Relaxed structures: LaIrAs

Superlattices of LaIrAs and YIrAs were built with (001) interfaces. Each has n planes of La and then n of Y, and n was varied. Each stands free: its atoms and lattice relaxed, so the two kinds of layer share one in-plane lattice. The two pure crystals are given unstrained, in the same structure.

LaIrAs (I41md), relaxed in MS0 (VASP):
{"group": "I4_1md", "cell": {"a": 4.212, "c": 14.732}, "sites": [["As", "4a", 0, 0, 0.4206], ["Ir", "4a", 0, 0, 0.5869], ["La", "4a", 0, 0, 0.999]]}

LaYIr2As2 (Imm2), 1 + 1 superlattice, relaxed in PBEsol (VASP):
{"group": "Imm2", "cell": {"a": 4.051, "b": 4.073, "c": 15.034}, "sites": [["As", "2a", 0, 0, 0.577], ["As", "2b", 0, 0.5, 0.8304], ["Ir", "2a", 0, 0, 0.4181], ["Ir", "2b", 0, 0.5, 0.6658], ["La", "2b", 0, 0.5, 0.2472], ["Y", "2a", 0, 0, 0.9984]]}

LaYIr2As2 (Imm2), 1 + 1 superlattice, relaxed in MS0 (VASP):
{"group": "Imm2", "cell": {"a": 4.1, "b": 4.147, "c": 14.754}, "sites": [["As", "2a", 0, 0, 0.5778], ["As", "2b", 0, 0.5, 0.8302], ["Ir", "2a", 0, 0, 0.4161], ["Ir", "2b", 0, 0.5, 0.6626], ["La", "2b", 0, 0.5, 0.2497], ["Y", "2a", 0, 0, 0.0003]]}

LaYIr2As2 (Pmm2), 2 + 2 superlattice, relaxed in PBEsol (VASP):
{"group": "Pmm2", "cell": {"a": 4.07, "b": 4.076, "c": 14.963}, "sites": [["As", "1a", 0, 0, 0.5834], ["As", "1b", 0, 0.5, 0.8296], ["As", "1c", 0.5, 0, 0.3275], ["As", "1d", 0.5, 0.5, 0.074], ["Ir", "1a", 0, 0, 0.4194], ["Ir", "1b", 0, 0.5, 0.6702], ["Ir", "1c", 0.5, 0, 0.1622], ["Ir", "1d", 0.5, 0.5, 0.9138], ["La", "1b", 0, 0.5, 0.2463], ["La", "1d", 0.5, 0.5, 0.4985], ["Y", "1a", 0, 0, 0.9981], ["Y", "1c", 0.5, 0, 0.7507]]}

LaYIr2As2 (Pmm2), 2 + 2 superlattice, relaxed in MS0 (VASP):
{"group": "Pmm2", "cell": {"a": 4.116, "b": 4.123, "c": 14.774}, "sites": [["As", "1a", 0, 0, 0.5835], ["As", "1b", 0, 0.5, 0.8302], ["As", "1c", 0.5, 0, 0.3275], ["As", "1d", 0.5, 0.5, 0.0746], ["Ir", "1a", 0, 0, 0.4177], ["Ir", "1b", 0, 0.5, 0.6688], ["Ir", "1c", 0.5, 0, 0.16], ["Ir", "1d", 0.5, 0.5, 0.9122], ["La", "1b", 0, 0.5, 0.2481], ["La", "1d", 0.5, 0.5, 0.5002], ["Y", "1a", 0, 0, 0.9991], ["Y", "1c", 0.5, 0, 0.7516]]}

YIrAs (I41md), relaxed in PBEsol (VASP):
{"group": "I4_1md", "cell": {"a": 3.958, "c": 15.095}, "sites": [["As", "4a", 0, 0, 0.4227], ["Ir", "4a", 0, 0, 0.5821], ["Y", "4a", 0, 0, 0.0018]]}

YIrAs (I41md), relaxed in MS0 (VASP):
{"group": "I4_1md", "cell": {"a": 4.008, "c": 14.888}, "sites": [["As", "4a", 0, 0, 0.4221], ["Ir", "4a", 0, 0, 0.5835], ["Y", "4a", 0, 0, 0.001]]}
